Relaxed structures: HfO2

In HfO2, a fraction x of the Hf atoms was replaced by Zr. Every composition used one cell of 24 atoms with 8 of these sites, and the atoms and the lattice relaxed.

HfZrO4 (P212121), relaxed in PBEsol (VASP):
{"group": "P2_12_12_1", "cell": {"a": 5.166, "b": 5.272, "c": 10.119}, "sites": [["Hf", "4a", 0.0408, 0.6574, 0.8616], ["O", "4a", 0.1655, 0.3345, 0.966], ["O", "4a", 0.1721, 0.1687, 0.4679], ["O", "4a", 0.2455, 0.4114, 0.7236], ["O", "4a", 0.2492, 0.9106, 0.7245], ["Zr", "4a", 0.0432, 0.8427, 0.3614]]}

HfZr7O16 (P1), relaxed in PBEsol (VASP):
24
Lattice="5.1868 -0.0003 0.0014 -0.0003 5.2902 0.0004 0.0028 0.0007 10.1607" pbc="T T T"
O 3.469 0.886 0.333
O 4.316 3.531 0.335
Zr 4.97 1.808 1.41
Zr 2.813 4.456 1.41
O 1.288 0.469 2.282
O 1.307 3.114 2.287
O 3.882 0.473 2.804
O 3.899 3.116 2.803
Zr 2.376 1.812 3.678
Zr 0.219 4.451 3.683
O 0.872 0.885 4.748
O 1.717 3.532 4.765
O 3.468 1.777 5.423
O 4.291 4.41 5.418
Zr 4.968 0.834 6.489
Hf 2.813 3.473 6.492
O 1.32 4.813 7.347
O 1.302 2.18 7.352
O 3.882 2.181 7.875
O 3.898 4.811 7.875
Zr 2.381 0.834 8.749
Zr 0.224 3.481 8.749
O 0.874 1.755 9.819
O 1.723 4.403 9.825
